Relaxed structures: CaNi2Ge2

In CaNi2Ge2, every Ca atom was replaced by Sr, Ba or La. Each began in the structure of CaNi2Ge2, and the atoms and the lattice relaxed within its symmetry.

SrNi2Ge2 (I4/mmm), held on the lattice of CaNi2Ge2, relaxed in PBEsol (VASP):
{"group": "I4/mmm", "cell": {"a": 4.029, "c": 9.919}, "sites": [["Ge", "4e", 0, 0, 0.3656], ["Ni", "4d", 0, 0.5, 0.25], ["Sr", "2a", 0, 0, 0]]}
